Relaxed structures: Ba2HfZrO6

In Ba2HfZrO6, every Hf atom was replaced by Ti, Sn or Pb. Each began in the structure of Ba2HfZrO6, and the atoms and the lattice relaxed within its symmetry.

Ba2TiZrO6 (P4/mmm), held on the lattice of Ba2HfZrO6, relaxed in PBEsol (GPAW):
{"group": "P4/mmm", "cell": {"a": 5.903, "c": 4.173}, "sites": [["Ba", "2f", 0, 0.5, 0], ["O", "1a", 0, 0, 0], ["O", "1c", 0.5, 0.5, 0], ["O", "4k", 0.2428, 0.2428, 0.5], ["Ti", "1b", 0, 0, 0.5], ["Zr", "1d", 0.5, 0.5, 0.5]]}
